Relaxed structures: Ga2IBr

Biaxial strain was applied to Ga2IBr in the (001) plane. Positive strain is tensile. Indices refer to the conventional cell of the ordered crystal (C2/m). The atoms and the rest of the lattice relaxed, so that the only stress is the imposed one.

Ga2IBr (C2/m), relaxed in r2SCAN+D3(BJ) (VASP):
{"group": "C2/m", "cell": {"a": 8.796, "b": 4.588, "c": 14.046, "beta": 104.39}, "sites": [["Br", "4i", 0.0537, 0, 0.6355], ["Ga", "4i", 0.2013, 0, 0.5], ["Ga", "4i", 0.2042, 0.5, 0.0001], ["I", "4i", 0.061, 0.5, 0.154]]}

Ga2IBr (C2/m), -0.8% biaxial strain in the (001) plane, relaxed in HSE06+D3 (VASP):
{"group": "C2/m", "cell": {"a": 8.853, "b": 4.584, "c": 14.421, "beta": 104.24}, "sites": [["Br", "4i", 0.0529, 0, 0.6319], ["Ga", "4i", 0.2, 0, 0.5], ["Ga", "4i", 0.2028, 0.5, 0.0002], ["I", "4i", 0.0599, 0.5, 0.1497]]}

Ga2IBr (C2/m), -0.8% biaxial strain in the (001) plane, relaxed in rev-vdW-DF2 (VASP):
{"group": "C2/m", "cell": {"a": 8.798, "b": 4.617, "c": 14.056, "beta": 104.3}, "sites": [["Br", "4i", 0.0544, 0, 0.6378], ["Ga", "4i", 0.2018, 0, 0.5], ["Ga", "4i", 0.2043, 0.5, 0.0002], ["I", "4i", 0.0616, 0.5, 0.1563]]}

Ga2IBr (C2/m), -0.8% biaxial strain in the (001) plane, relaxed in r2SCAN+D3(BJ) (VASP):
{"group": "C2/m", "cell": {"a": 8.725, "b": 4.552, "c": 14.143, "beta": 104.14}, "sites": [["Br", "4i", 0.0535, 0, 0.6353], ["Ga", "4i", 0.201, 0, 0.5001], ["Ga", "4i", 0.2035, 0.5, 0.0002], ["I", "4i", 0.0608, 0.5, 0.1537]]}

Ga2IBr (C2/m), -1.6% biaxial strain in the (001) plane, relaxed in HSE06+D3 (VASP):
{"group": "C2/m", "cell": {"a": 8.782, "b": 4.548, "c": 14.636, "beta": 103.9}, "sites": [["Br", "4i", 0.0524, 0, 0.6308], ["Ga", "4i", 0.1996, 0, 0.5], ["Ga", "4i", 0.2021, 0.5, 0.0001], ["I", "4i", 0.0594, 0.5, 0.1484]]}

Ga2IBr (C2/m), -1.6% biaxial strain in the (001) plane, relaxed in rev-vdW-DF2 (VASP):
{"group": "C2/m", "cell": {"a": 8.727, "b": 4.58, "c": 14.148, "beta": 104.07}, "sites": [["Br", "4i", 0.0543, 0, 0.6377], ["Ga", "4i", 0.2014, 0, 0.5], ["Ga", "4i", 0.2037, 0.5, 0.0002], ["I", "4i", 0.0614, 0.5, 0.156]]}

Ga2IBr (C2/m), -1.6% biaxial strain in the (001) plane, relaxed in r2SCAN+D3(BJ) (VASP):
{"group": "C2/m", "cell": {"a": 8.655, "b": 4.515, "c": 14.255, "beta": 103.84}, "sites": [["Br", "4i", 0.0532, 0, 0.6349], ["Ga", "4i", 0.2006, 0, 0.5001], ["Ga", "4i", 0.2028, 0.5, 0.0001], ["I", "4i", 0.0604, 0.5, 0.1533]]}

Ga2IBr (C2/m), -2.4% biaxial strain in the (001) plane, relaxed in HSE06+D3 (VASP):
{"group": "C2/m", "cell": {"a": 8.711, "b": 4.511, "c": 14.745, "beta": 103.67}, "sites": [["Br", "4i", 0.0522, 0, 0.6305], ["Ga", "4i", 0.1991, 0, 0.5], ["Ga", "4i", 0.2014, 0.5, 0.0001], ["I", "4i", 0.0592, 0.5, 0.1481]]}

Ga2IBr (C2/m), -2.4% biaxial strain in the (001) plane, relaxed in rev-vdW-DF2 (VASP):
{"group": "C2/m", "cell": {"a": 8.656, "b": 4.542, "c": 14.227, "beta": 103.85}, "sites": [["Br", "4i", 0.0542, 0, 0.6376], ["Ga", "4i", 0.201, 0, 0.5], ["Ga", "4i", 0.203, 0.5, 0.0002], ["I", "4i", 0.0612, 0.5, 0.1559]]}

Ga2IBr (C2/m), -2.4% biaxial strain in the (001) plane, relaxed in r2SCAN+D3(BJ) (VASP):
{"group": "C2/m", "cell": {"a": 8.584, "b": 4.478, "c": 14.318, "beta": 103.67}, "sites": [["Br", "4i", 0.0532, 0, 0.635], ["Ga", "4i", 0.2001, 0, 0.5], ["Ga", "4i", 0.2022, 0.5, 0.0002], ["I", "4i", 0.0603, 0.5, 0.1533]]}

Ga2IBr (C2/m), -2.4% biaxial strain in the (001) plane, other dimensions held, relaxed in HSE06+D3 (VASP):
{"group": "C2/m", "cell": {"a": 8.711, "b": 4.511, "c": 14.31, "beta": 104.13}, "sites": [["Br", "4i", 0.0538, 0, 0.6342], ["Ga", "4i", 0.1993, 0, 0.5], ["Ga", "4i", 0.2016, 0.5, 0.0002], ["I", "4i", 0.0609, 0.5, 0.1522]]}

Ga2IBr (C2/m), -2.4% biaxial strain in the (001) plane, other dimensions held, relaxed in rev-vdW-DF2 (VASP):
{"group": "C2/m", "cell": {"a": 8.656, "b": 4.542, "c": 13.948, "beta": 104.2}, "sites": [["Br", "4i", 0.0553, 0, 0.6399], ["Ga", "4i", 0.2013, 0, 0.4999], ["Ga", "4i", 0.2034, 0.5, 0.0002], ["I", "4i", 0.0624, 0.5, 0.1585]]}

Ga2IBr (C2/m), -2.4% biaxial strain in the (001) plane, other dimensions held, relaxed in r2SCAN+D3(BJ) (VASP):
{"group": "C2/m", "cell": {"a": 8.584, "b": 4.478, "c": 14.026, "beta": 104.05}, "sites": [["Br", "4i", 0.0544, 0, 0.6375], ["Ga", "4i", 0.2004, 0, 0.5001], ["Ga", "4i", 0.2026, 0.5, 0.0004], ["I", "4i", 0.0617, 0.5, 0.1561]]}
